Relaxed structures: W2P3

In W2P3, one P atom in 18 (site 1 of 3) was replaced by S, As or Se. All runs used one cell of 30 atoms, in which the atoms and the lattice relaxed.

W2P3 (C2/m), relaxed in HISS:
{"group": "C2/m", "cell": {"a": 12.564, "b": 3.207, "c": 9.14, "beta": 124.64}, "sites": [["P", "4i", 0.089, 0, 0.8171], ["P", "4i", 0.0986, 0.5, 0.123], ["P", "4i", 0.1209, 0.5, 0.5396], ["W", "4i", 0.1484, 0, 0.3671], ["W", "4i", 0.2499, 0, 0.1309]]}

S substituting for P (site 1 of 3) in W2P3 (C2/m), 1 in 18, relaxed in r2SCAN:
30
Lattice="-6.3772 -4.8324 0.0143 -6.3772 4.8324 0.0143 -1.0906 -4.8324 -7.5921" pbc="T T T"
P -6.867 -8.062 -6.631
W -4.963 -6.443 -6.6
W -11.358 -4.832 -6.571
P -6.867 -4.824 -6.631
W -4.981 -3.222 -6.585
P -6.868 -1.611 -6.648
P -9.587 -6.443 -6.185
P -3.209 -4.829 -6.196
P -9.586 -3.225 -6.181
W -7.527 -6.443 -4.819
W -7.521 -3.218 -4.82
W -7.521 -0.003 -4.82
P -5.121 -3.222 -4.108
P -11.512 -1.611 -4.098
P -5.121 0 -4.108
P -8.717 -4.824 -3.465
P -2.34 -3.23 -3.479
P -8.696 -1.611 -3.448
W -6.316 -4.829 -2.742
W -6.306 -1.611 -2.736
W -6.316 1.608 -2.742
S -4.232 -1.611 -1.363
P -10.639 -0.02 -1.37
P -4.262 1.631 -1.384
W -8.876 -1.611 -0.977
W -2.504 0.012 -0.996
W -8.881 1.599 -0.982
P -6.993 -3.225 -0.917
P -6.993 0.003 -0.917
P -6.994 3.222 -0.935

S substituting for P (site 1 of 3) in W2P3 (C2/m), 1 in 18, relaxed in PBEsol:
30
Lattice="-6.3093 -4.7569 -0.0044 -6.3093 4.7569 -0.0044 -1.1012 -4.7569 -7.5738" pbc="T T T"
P -6.817 -1.586 -6.651
P -6.818 -7.938 -6.634
W -4.935 -6.342 -6.595
W -11.254 -4.758 -6.582
P -6.818 -4.747 -6.634
W -4.945 -3.171 -6.578
P -9.475 -6.342 -6.185
P -3.167 -4.755 -6.181
P -9.476 -3.173 -6.185
W -7.451 -6.342 -4.832
W -7.45 -3.168 -4.831
W -7.45 -0.004 -4.831
P -5.014 -3.171 -4.113
P -11.333 -1.586 -4.121
P -5.014 0 -4.113
P -8.699 -4.749 -3.481
P -2.389 -3.18 -3.477
P -8.677 -1.586 -3.462
W -6.263 -4.755 -2.749
W -6.246 -1.586 -2.735
W -6.263 1.584 -2.749
S -4.222 -1.586 -1.374
P -10.556 -0.021 -1.406
P -4.247 1.607 -1.401
W -8.784 -1.586 -1.004
W -2.484 0.006 -1.007
W -8.793 1.58 -1.012
P -6.919 3.171 -0.95
P -6.919 -3.176 -0.933
P -6.919 0.005 -0.933

S substituting for P (site 1 of 3) in W2P3 (C2/m), 1 in 18, relaxed in HSE06:
30
Lattice="-6.3316 -4.8052 0.0066 -6.3316 4.8052 0.0066 -1.0919 -4.8052 -7.5505" pbc="T T T"
P -6.825 -8.019 -6.606
W -4.929 -6.407 -6.57
P -6.825 -4.795 -6.606
W -4.948 -3.205 -6.555
P -6.824 -1.602 -6.62
W -11.28 -4.803 -6.548
P -9.508 -6.407 -6.161
P -3.174 -4.801 -6.165
P -9.505 -3.208 -6.158
W -7.47 -6.407 -4.789
W -7.463 -3.202 -4.787
W -7.463 -0.001 -4.787
P -5.055 -3.204 -4.085
P -11.404 -1.602 -4.085
P -5.055 0.001 -4.085
P -8.694 -4.798 -3.462
P -2.362 -3.211 -3.469
P -8.664 -1.602 -3.443
W -6.285 -4.804 -2.747
W -6.268 -1.602 -2.739
W -6.285 1.6 -2.747
S -4.222 -1.602 -1.358
P -10.584 -0.022 -1.375
P -4.252 1.623 -1.382
W -8.818 -1.602 -0.981
W -2.497 0.006 -0.994
W -8.828 1.595 -0.988
P -6.947 -3.207 -0.918
P -6.947 0.004 -0.918
P -6.946 3.203 -0.935

As substituting for P (site 1 of 3) in W2P3 (C2/m), 1 in 18, relaxed in r2SCAN:
30
Lattice="-6.398 -4.8281 -0.0029 -6.398 4.8281 -0.0029 -1.115 -4.8281 -7.6175" pbc="T T T"
P -6.884 -8.037 -6.68
P -6.884 -4.838 -6.68
P -6.899 -1.609 -6.687
W -5.003 -6.438 -6.582
W -11.412 -4.835 -6.615
W -5.014 -3.212 -6.612
P -9.635 -6.438 -6.228
P -3.234 -4.822 -6.223
P -9.632 -3.225 -6.226
W -7.56 -6.438 -4.851
W -7.57 -3.219 -4.864
W -7.57 0 -4.864
P -5.176 -3.221 -4.138
P -11.553 -1.609 -4.123
P -5.176 0.002 -4.138
P -8.743 -4.826 -3.486
P -2.345 -3.22 -3.483
P -8.789 -1.609 -3.511
W -6.348 -4.824 -2.762
W -6.404 -1.609 -2.802
W -6.348 1.605 -2.762
As -4.292 -1.609 -1.443
P -10.671 -0.003 -1.392
P -4.273 1.613 -1.389
W -8.893 -1.609 -1.008
W -2.467 0.039 -0.996
W -8.865 1.571 -0.999
P -7.006 -3.21 -0.935
P -7.006 -0.009 -0.935
P -7.015 3.219 -0.936

As substituting for P (site 1 of 3) in W2P3 (C2/m), 1 in 18, relaxed in PBEsol:
30
Lattice="-6.3365 -4.7539 -0.0251 -6.3365 4.7539 -0.0251 -1.1306 -4.7539 -7.5985" pbc="T T T"
P -6.844 -7.912 -6.687
P -6.844 -4.765 -6.687
P -6.857 -1.585 -6.692
W -4.971 -6.339 -6.579
W -11.321 -4.758 -6.632
W -4.985 -3.165 -6.607
P -9.537 -6.339 -6.233
P -3.197 -4.748 -6.205
P -9.534 -3.175 -6.23
W -7.499 -6.339 -4.868
W -7.505 -3.171 -4.878
W -7.505 0.002 -4.878
P -11.4 -1.585 -4.155
P -5.08 -3.173 -4.145
P -5.08 0.004 -4.145
P -8.731 -4.753 -3.502
P -2.394 -3.17 -3.477
P -8.773 -1.585 -3.527
W -6.304 -4.751 -2.772
W -6.363 -1.585 -2.816
W -6.304 1.582 -2.772
As -4.283 -1.585 -1.463
P -10.601 -0.003 -1.435
P -4.264 1.587 -1.41
P -6.938 -3.161 -0.955
W -8.816 -1.585 -1.04
P -6.938 -0.009 -0.955
W -2.452 0.032 -1.004
W -8.788 1.552 -1.029
P -6.946 3.169 -0.953

As substituting for P (site 1 of 3) in W2P3 (C2/m), 1 in 18, relaxed in HSE06:
30
Lattice="-6.3518 -4.7936 -0.0114 -6.3518 4.7936 -0.0114 -1.1171 -4.7936 -7.5804" pbc="T T T"
P -6.843 -7.98 -6.659
P -6.843 -4.803 -6.659
P -6.855 -1.598 -6.664
W -4.971 -6.391 -6.559
W -11.333 -4.798 -6.598
W -4.981 -3.191 -6.587
P -9.554 -6.391 -6.211
P -3.197 -4.789 -6.199
P -9.549 -3.201 -6.21
W -7.504 -6.391 -4.822
W -7.514 -3.195 -4.833
W -7.514 -0.001 -4.833
P -5.107 -3.198 -4.117
P -11.437 -1.598 -4.113
P -5.107 0.003 -4.117
P -8.722 -4.792 -3.486
P -2.37 -3.197 -3.475
P -8.77 -1.598 -3.513
W -6.313 -4.791 -2.772
W -6.371 -1.598 -2.811
W -6.313 1.596 -2.772
As -4.286 -1.598 -1.44
P -10.616 -0.003 -1.396
P -4.265 1.601 -1.385
W -8.834 -1.598 -1.014
W -2.456 0.033 -0.993
W -8.808 1.565 -1.005
P -6.958 -3.189 -0.935
P -6.958 -0.007 -0.935
P -6.964 3.196 -0.936

Se substituting for P (site 1 of 3) in W2P3 (C2/m), 1 in 18, relaxed in r2SCAN:
30
Lattice="-6.4153 -4.8403 -0.0006 -6.4153 4.8403 -0.0006 -1.1152 -4.8403 -7.6104" pbc="T T T"
P -6.905 -8.064 -6.654
P -6.905 -4.843 -6.654
P -6.926 -1.613 -6.688
W -4.994 -6.454 -6.59
W -11.441 -4.852 -6.608
W -5.025 -3.215 -6.607
P -9.661 -6.454 -6.216
P -3.24 -4.827 -6.215
P -9.655 -3.24 -6.216
W -7.586 -3.223 -4.859
W -7.586 -0.004 -4.859
W -7.581 -6.454 -4.84
P -5.199 -3.23 -4.142
P -11.602 -1.613 -4.123
P -5.199 0.003 -4.142
P -8.751 -4.823 -3.481
P -2.336 -3.244 -3.481
P -8.781 -1.613 -3.493
W -6.361 -4.832 -2.756
W -6.409 -1.613 -2.793
W -6.361 1.606 -2.756
Se -4.272 -1.613 -1.43
P -10.705 -0.029 -1.389
P -4.29 1.643 -1.389
W -8.924 -1.613 -0.998
W -2.488 0.07 -0.993
W -8.903 1.544 -0.994
P -7.025 -3.219 -0.927
P -7.025 -0.008 -0.927
P -7.049 3.227 -0.949

Se substituting for P (site 1 of 3) in W2P3 (C2/m), 1 in 18, relaxed in PBEsol:
30
Lattice="-6.3494 -4.7643 -0.0194 -6.3494 4.7643 -0.0194 -1.1261 -4.7643 -7.5928" pbc="T T T"
P -6.858 -7.939 -6.662
P -6.858 -4.766 -6.662
P -6.874 -1.588 -6.69
W -4.964 -6.352 -6.585
W -11.34 -4.773 -6.621
W -4.991 -3.168 -6.601
P -9.551 -6.352 -6.221
P -3.198 -4.753 -6.2
P -9.548 -3.187 -6.219
W -7.509 -6.352 -4.857
W -7.515 -3.174 -4.87
W -7.515 -0.002 -4.87
P -5.097 -3.181 -4.146
P -11.436 -1.588 -4.147
P -5.097 0.005 -4.146
P -8.73 -4.751 -3.497
P -2.381 -3.189 -3.478
P -8.762 -1.588 -3.508
W -6.31 -4.757 -2.762
W -6.359 -1.588 -2.798
W -6.31 1.581 -2.762
Se -4.269 -1.588 -1.441
P -10.625 -0.028 -1.426
P -4.275 1.616 -1.407
W -8.836 -1.588 -1.027
W -2.468 0.052 -1.003
W -8.818 1.536 -1.023
P -6.973 3.176 -0.96
P -6.955 -3.17 -0.943
P -6.955 -0.006 -0.943

Se substituting for P (site 1 of 3) in W2P3 (C2/m), 1 in 18, relaxed in HSE06:
30
Lattice="-6.3724 -4.8098 -0.0052 -6.3724 4.8098 -0.0052 -1.1133 -4.8098 -7.5689" pbc="T T T"
P -6.881 -1.603 -6.657
P -6.863 -8.018 -6.627
W -4.96 -6.413 -6.559
W -11.362 -4.821 -6.58
P -6.863 -4.808 -6.627
W -4.99 -3.196 -6.575
P -9.58 -6.413 -6.19
P -3.203 -4.798 -6.183
P -9.575 -3.219 -6.189
W -7.523 -6.413 -4.807
W -7.53 -3.201 -4.821
W -7.53 -0.006 -4.821
P -5.135 -3.211 -4.117
P -11.498 -1.603 -4.105
P -5.135 0.005 -4.117
P -8.726 -4.796 -3.474
P -2.353 -3.22 -3.469
P -8.758 -1.603 -3.484
W -6.33 -4.802 -2.759
W -6.375 -1.603 -2.793
W -6.33 1.596 -2.759
Se -4.269 -1.603 -1.424
P -10.652 -0.029 -1.39
P -4.279 1.632 -1.385
W -8.869 -1.603 -0.999
W -2.482 0.056 -0.99
W -8.855 1.548 -0.996
P -6.983 -3.201 -0.923
P -6.983 -0.006 -0.923
P -6.999 3.207 -0.946

Se substituting for P (site 1 of 3) in W2P3 (C2/m), 1 in 18, relaxed in HISS:
30
Lattice="-6.3418 -4.8274 -0.0022 -6.3418 4.8274 -0.0022 -1.1044 -4.8274 -7.5265" pbc="T T T"
P -6.828 -8.047 -6.586
P -6.828 -4.827 -6.586
P -6.848 -1.609 -6.617
W -4.925 -6.437 -6.527
W -11.3 -4.84 -6.544
W -4.959 -3.206 -6.542
P -9.535 -6.437 -6.148
P -3.19 -4.813 -6.144
P -9.532 -3.232 -6.147
W -7.483 -6.437 -4.762
W -7.489 -3.211 -4.778
W -7.489 -0.007 -4.778
P -5.106 -3.223 -4.086
P -11.439 -1.609 -4.073
P -5.106 0.005 -4.086
P -8.685 -4.811 -3.456
P -2.343 -3.234 -3.454
P -8.714 -1.609 -3.466
W -6.301 -4.822 -2.756
W -6.343 -1.609 -2.789
W -6.301 1.603 -2.756
Se -4.24 -1.609 -1.418
P -10.596 -0.029 -1.38
P -4.254 1.638 -1.377
W -8.831 -1.609 -0.983
W -2.476 0.061 -0.977
W -8.818 1.548 -0.979
P -6.947 -3.213 -0.915
P -6.947 -0.005 -0.915
P -6.965 3.218 -0.94
